Relaxed structures: SrTa2V2O11

In SrTa2V2O11, one V atom in 4 (site 2 of 2) was replaced by Zr or Nb. All runs used one cell of 32 atoms, in which the atoms and the lattice relaxed.

SrTa2V2O11 (Cm), relaxed in r2SCAN+D3(BJ)-ATM:
{"group": "Cm", "cell": {"a": 9.503, "b": 5.54, "c": 9.47, "beta": 109.2}, "sites": [["O", "2a", 0.0981, 0.5, 0.9956], ["O", "2a", 0.2311, 0, 0.2707], ["O", "2a", 0.246, 0.5, 0.7901], ["O", "2a", 0.2711, 0, 0.005], ["O", "2a", 0.4251, 0.5, 0.4681], ["O", "4b", 0.1907, 0.2503, 0.5168], ["O", "4b", 0.4734, 0.2595, 0.7451], ["O", "4b", 0.4736, 0.2596, 0.2258], ["Sr", "2a", 0.4994, 0.5, 0], ["Ta", "2a", 0.0846, 0, 0.3892], ["Ta", "2a", 0.3254, 0.5, 0.612], ["V", "2a", 0.0726, 0.5, 0.8164], ["V", "2a", 0.3647, 0, 0.1842]]}

Zr substituting for V (site 2 of 2) in SrTa2V2O11 (Cm), 1 in 4, spin-polarized, relaxed in HSE06:
32
Lattice="0.1287 -5.4326 0.1444 -1.5641 2.9876 -9.1997 9.7755 -0.224 -0.1589" pbc="T T T"
Sr 3.412 0.396 -9.19
Sr 7.468 -2.406 -9.082
O 1.039 2.023 -9.069
O 6.005 -0.251 -8.968
V 1.275 -2.772 -7.359
V 6.141 0.027 -7.361
O 2.182 -1.288 -7.254
O 7.009 1.492 -7.245
O 4.483 0.187 -6.865
O -0.285 -2.482 -6.776
O 7.037 -1.295 -6.746
O 2.001 1.444 -6.679
Ta 2.858 -0.136 -5.615
Ta 7.921 -2.769 -5.508
O 3.703 -1.66 -4.89
O 8.699 1.19 -4.929
O 6.271 -3.107 -4.662
O 1.297 -0.279 -4.57
O 8.595 -1.487 -4.38
O 3.648 1.107 -4.417
Ta 4.664 -2.769 -3.651
Ta -0.191 0.303 -3.47
O 5.696 -1.067 -3.095
O 0.843 -3.606 -2.578
O 7.968 0.385 -2.384
O 5.555 -3.834 -2.096
O 3.516 -2.316 -2.137
V 6.303 0.111 -2.085
O 0.386 -0.718 -1.867
Zr 1.653 -2.161 -1.512
O 6.201 -0.445 -0.523
O 1.093 -3.451 -0.04

Zr substituting for V (site 2 of 2) in SrTa2V2O11 (Cm), 1 in 4, spin-polarized, relaxed in PBEsol:
32
Lattice="0.13 -5.4292 0.1136 -1.5806 2.9356 -9.1142 9.7911 -0.2264 -0.1446" pbc="T T T"
Sr 3.403 0.329 -9.115
Sr 7.501 -2.379 -9.036
O 1.066 1.996 -9.01
O 5.981 -0.296 -8.933
V 1.28 -2.765 -7.328
V 6.138 0.012 -7.316
O 2.199 -1.27 -7.237
O 7.042 1.477 -7.211
O -0.295 -2.468 -6.753
O 4.481 0.196 -6.802
O 7.037 -1.318 -6.691
O 1.991 1.445 -6.581
Ta 2.854 -0.156 -5.573
Ta 7.913 -2.811 -5.499
O 3.71 -1.702 -4.877
O 8.763 1.185 -4.876
O 6.279 -3.183 -4.639
O 1.288 -0.345 -4.522
O 8.557 -1.506 -4.343
O 3.64 1.056 -4.344
Ta 4.663 -2.8 -3.62
Ta -0.219 0.218 -3.44
O 5.698 -1.123 -3.057
O 0.809 -3.637 -2.54
O 7.966 0.374 -2.362
O 5.55 -3.863 -2.067
O 3.516 -2.368 -2.113
V 6.302 0.075 -2.035
O 0.344 -0.745 -1.826
Zr 1.658 -2.175 -1.443
O 6.222 -0.479 -0.457
O 1.102 -3.481 -0.116

Zr substituting for V (site 2 of 2) in SrTa2V2O11 (Cm), 1 in 4, spin-polarized, relaxed in r2SCAN:
32
Lattice="0.1308 -5.3991 0.1341 -1.5714 2.9529 -9.1721 9.7909 -0.2262 -0.1549" pbc="T T T"
Sr 3.381 0.358 -9.152
Sr 7.483 -2.379 -9.059
O 1.057 1.973 -9.032
O 5.973 -0.288 -8.943
V 1.258 -2.738 -7.335
O 2.188 -1.253 -7.26
V 6.12 0.029 -7.327
O 7.035 1.477 -7.246
O -0.322 -2.408 -6.784
O 4.459 0.249 -6.829
O 7.008 -1.297 -6.679
O 1.948 1.454 -6.577
Ta 2.853 -0.14 -5.58
Ta 7.925 -2.781 -5.496
O 8.765 1.145 -4.964
O 3.743 -1.686 -4.938
O 6.291 -3.198 -4.649
O 1.301 -0.381 -4.525
O 8.575 -1.515 -4.321
O 3.623 1.071 -4.344
Ta 4.685 -2.756 -3.652
Ta -0.194 0.269 -3.463
O 5.752 -1.066 -3.162
O 0.881 -3.594 -2.612
O 7.991 0.438 -2.391
O 3.548 -2.24 -2.156
O 5.544 -3.813 -2.077
V 6.325 0.106 -2.094
O 0.354 -0.716 -1.829
Zr 1.672 -2.138 -1.517
O 6.227 -0.486 -0.532
O 1.151 -3.469 -0.092

Nb substituting for V (site 2 of 2) in SrTa2V2O11 (Cm), 1 in 4, relaxed in HSE06:
32
Lattice="0.0613 -5.5405 0.015 -1.6118 2.8113 -9.0467 9.6405 -0.1059 -0.0466" pbc="T T T"
Sr 7.812 -2.522 -8.991
Sr 3.262 0.136 -9.031
O 5.87 -0.265 -8.892
O 0.934 2.566 -8.933
V 1.276 -2.799 -7.337
V 6.098 -0.017 -7.301
O 2.191 -1.332 -7.076
O 6.924 1.494 -7.111
O 2.129 1.357 -6.843
O 7.027 -1.361 -6.738
O 4.507 0.044 -6.655
O -0.285 -2.687 -6.614
Ta 7.669 -2.872 -5.511
Ta 2.767 -0.089 -5.533
O 5.937 -2.973 -4.731
O 1.071 -0.176 -4.699
O 8.216 1.09 -4.666
O 3.476 -1.56 -4.552
O 3.453 1.225 -4.326
O 8.375 -1.67 -4.241
Ta 4.462 -2.856 -3.554
Ta -0.422 0.022 -3.519
O 0.524 -3.945 -2.623
O 5.454 -1.352 -2.56
O 5.399 -4.061 -2.176
O 7.826 0.091 -2.059
O 0.507 -0.992 -2.024
O 3.207 -2.655 -1.949
V 6.118 -0.008 -1.771
Nb 1.353 -2.618 -1.666
O 5.881 -0.274 -0.181
O 1.005 -3.052 0

Nb substituting for V (site 2 of 2) in SrTa2V2O11 (Cm), 1 in 4, relaxed in PBEsol:
32
Lattice="0.0698 -5.5412 0.0274 -1.6134 2.8347 -8.951 9.6406 -0.1206 -0.0487" pbc="T T T"
Sr 7.854 -2.481 -8.892
O 5.875 -0.277 -8.85
O -0.595 -0.196 -8.854
Sr 3.309 0.16 -8.945
O 0.864 2.551 -8.912
V 1.277 -2.796 -7.293
V 6.114 -0.005 -7.246
O 2.205 -1.323 -7.056
O 6.942 1.519 -7.078
O 2.131 1.356 -6.811
O 7.05 -1.345 -6.662
O 4.512 0.063 -6.592
O -0.268 -2.661 -6.524
Ta 2.759 -0.093 -5.5
Ta 7.67 -2.872 -5.449
O 5.922 -2.988 -4.701
O 1.053 -0.173 -4.67
O 8.208 1.089 -4.611
O 3.465 -1.565 -4.51
O 3.425 1.219 -4.276
O 8.354 -1.672 -4.159
Ta 4.456 -2.86 -3.506
Ta -0.42 0.035 -3.462
O 0.545 -3.944 -2.529
O 5.475 -1.376 -2.52
O 5.401 -4.07 -2.143
O 0.502 -0.988 -1.982
O 7.838 0.097 -1.999
O 3.231 -2.647 -1.887
V 6.122 -0.011 -1.723
Nb 1.375 -2.594 -1.582
O 5.858 -0.283 -0.119

Nb substituting for V (site 2 of 2) in SrTa2V2O11 (Cm), 1 in 4, relaxed in r2SCAN:
32
Lattice="0.0772 -5.5337 0.0296 -1.6144 2.8364 -9.0182 9.637 -0.1332 -0.0513" pbc="T T T"
O -0.603 -0.192 -8.977
Sr 3.281 0.144 -8.992
Sr 7.829 -2.504 -8.947
O 5.878 -0.294 -8.879
O 0.888 2.533 -8.942
V 1.287 -2.799 -7.32
V 6.114 -0.02 -7.276
O 2.202 -1.32 -7.091
O 6.929 1.506 -7.114
O 2.148 1.361 -6.827
O 7.067 -1.348 -6.692
O -0.261 -2.669 -6.551
O 4.516 0.042 -6.611
Ta 7.677 -2.878 -5.473
Ta 2.764 -0.098 -5.518
O 5.915 -2.986 -4.749
O 1.041 -0.175 -4.722
O 8.172 1.054 -4.655
O 3.431 -1.599 -4.546
O 3.435 1.183 -4.273
O 8.361 -1.699 -4.171
Ta 4.465 -2.857 -3.54
Ta -0.417 0.046 -3.502
O 0.549 -3.897 -2.624
O 5.468 -1.335 -2.598
O 5.432 -4.035 -2.16
O 0.53 -0.949 -2.013
O 7.843 0.095 -2.029
O 3.238 -2.642 -1.915
V 6.124 -0.001 -1.762
Nb 1.378 -2.577 -1.631
O 5.856 -0.289 -0.162

Nb substituting for V (site 2 of 2) in SrTa2V2O11 (Cm), 1 in 4, relaxed in r2SCAN+D3(BJ)-ATM:
32
Lattice="0.0884 -5.5208 0.0329 -1.6121 2.8386 -8.9829 9.6025 -0.153 -0.0536" pbc="T T T"
Sr 7.829 -2.511 -8.909
O -0.603 -0.171 -8.928
Sr 3.285 0.126 -8.95
O 0.857 2.516 -8.913
O 5.862 -0.314 -8.847
V 1.297 -2.804 -7.293
V 6.108 -0.035 -7.247
O 2.2 -1.321 -7.079
O 6.908 1.497 -7.099
O 2.165 1.353 -6.815
O 7.079 -1.35 -6.667
O 4.516 0.016 -6.566
O -0.234 -2.678 -6.495
Ta 2.752 -0.107 -5.495
Ta 7.656 -2.884 -5.443
O 5.872 -2.97 -4.767
O 1.011 -0.153 -4.736
O 8.092 1.023 -4.621
O 3.368 -1.626 -4.521
O 3.42 1.153 -4.234
O 8.33 -1.723 -4.127
Ta 4.451 -2.852 -3.53
Ta -0.417 0.057 -3.487
O 0.559 -3.868 -2.619
O 5.448 -1.31 -2.63
O 5.453 -4.007 -2.162
O 0.552 -0.928 -2.012
O 7.826 0.075 -1.997
O 3.249 -2.645 -1.886
V 6.104 0.002 -1.762
Nb 1.39 -2.556 -1.614
O 5.801 -0.293 -0.17
